Relaxed structures: Mg4RhPd2Ag

Biaxial strain was applied to Mg4RhPd2Ag in the (11-20) plane. Positive strain is tensile. Indices refer to the conventional cell of the ordered crystal (R-3m). On the cubic axes of the simpler crystal in which Rh and Ag aren't told apart, (11-20) is of the type {110}. The atoms and the rest of the lattice relaxed, so that the only stress is the imposed one.

Mg4RhPd2Ag (R-3m), relaxed in PBEsol (VASP):
{"group": "R-3m", "cell": {"a": 4.465, "c": 21.885}, "sites": [["Ag", "3b", 0, 0, 0.5], ["Mg", "6c", 0, 0, 0.1212], ["Mg", "6c", 0, 0, 0.3714], ["Pd", "6c", 0, 0, 0.2488], ["Rh", "3a", 0, 0, 0]]}

Mg4RhPd2Ag (R-3m), -1.5% biaxial strain in the (11-20) plane, relaxed in r2SCAN (VASP):
{"group": "C2/m", "cell": {"a": 7.642, "b": 4.536, "c": 7.644, "beta": 109.47}, "sites": [["Ag", "2d", 0, 0.5, 0.5], ["Mg", "4i", 0.1205, 0, 0.3634], ["Mg", "4i", 0.129, 0.5, 0.8862], ["Pd", "4i", 0.2498, 0, 0.7453], ["Rh", "2a", 0, 0, 0]]}

Mg4RhPd2Ag (R-3m), -1.5% biaxial strain in the (11-20) plane, relaxed in PBEsol (VASP):
{"group": "C2/m", "cell": {"a": 7.618, "b": 4.521, "c": 7.621, "beta": 109.46}, "sites": [["Ag", "2d", 0, 0.5, 0.5], ["Mg", "4i", 0.1208, 0, 0.3643], ["Mg", "4i", 0.1287, 0.5, 0.8853], ["Pd", "4i", 0.2499, 0, 0.7458], ["Rh", "2a", 0, 0, 0]]}

Mg4RhPd2Ag (R-3m), +1.5% biaxial strain in the (11-20) plane, relaxed in r2SCAN (VASP):
{"group": "C2/m", "cell": {"a": 7.875, "b": 4.423, "c": 7.877, "beta": 109.47}, "sites": [["Ag", "2d", 0, 0.5, 0.5], ["Mg", "4i", 0.1212, 0, 0.3614], ["Mg", "4i", 0.1287, 0.5, 0.8871], ["Pd", "4i", 0.2472, 0, 0.7462], ["Rh", "2a", 0, 0, 0]]}

Mg4RhPd2Ag (R-3m), +1.5% biaxial strain in the (11-20) plane, relaxed in PBEsol (VASP):
{"group": "C2/m", "cell": {"a": 7.85, "b": 4.41, "c": 7.853, "beta": 109.46}, "sites": [["Ag", "2d", 0, 0.5, 0.5], ["Mg", "4i", 0.1215, 0, 0.3624], ["Mg", "4i", 0.1285, 0.5, 0.8862], ["Pd", "4i", 0.2474, 0, 0.7468], ["Rh", "2a", 0, 0, 0]]}

Mg4RhPd2Ag (R-3m), +3% biaxial strain in the (11-20) plane, relaxed in r2SCAN (VASP):
{"group": "C2/m", "cell": {"a": 7.991, "b": 4.364, "c": 7.994, "beta": 109.47}, "sites": [["Ag", "2d", 0, 0.5, 0.5], ["Mg", "4i", 0.1217, 0, 0.3602], ["Mg", "4i", 0.1286, 0.5, 0.8877], ["Pd", "4i", 0.2455, 0, 0.7468], ["Rh", "2a", 0, 0, 0]]}

Mg4RhPd2Ag (R-3m), +3% biaxial strain in the (11-20) plane, relaxed in PBEsol (VASP):
{"group": "C2/m", "cell": {"a": 7.966, "b": 4.353, "c": 7.969, "beta": 109.46}, "sites": [["Ag", "2d", 0, 0.5, 0.5], ["Mg", "4i", 0.1219, 0, 0.3613], ["Mg", "4i", 0.1284, 0.5, 0.8868], ["Pd", "4i", 0.2458, 0, 0.7473], ["Rh", "2a", 0, 0, 0]]}

Mg4RhPd2Ag (R-3m), +3% biaxial strain in the (11-20) plane, other dimensions held, relaxed in r2SCAN (VASP):
{"group": "C2/m", "cell": {"a": 7.991, "b": 4.479, "c": 7.994, "beta": 109.47}, "sites": [["Ag", "2d", 0, 0.5, 0.5], ["Mg", "4i", 0.1209, 0, 0.3598], ["Mg", "4i", 0.129, 0.5, 0.8882], ["Pd", "4i", 0.2469, 0, 0.7465], ["Rh", "2a", 0, 0, 0]]}

Mg4RhPd2Ag (R-3m), +3% biaxial strain in the (11-20) plane, other dimensions held, relaxed in PBEsol (VASP):
{"group": "C2/m", "cell": {"a": 7.966, "b": 4.465, "c": 7.969, "beta": 109.46}, "sites": [["Ag", "2d", 0, 0.5, 0.5], ["Mg", "4i", 0.1212, 0, 0.361], ["Mg", "4i", 0.1287, 0.5, 0.8873], ["Pd", "4i", 0.2471, 0, 0.7471], ["Rh", "2a", 0, 0, 0]]}
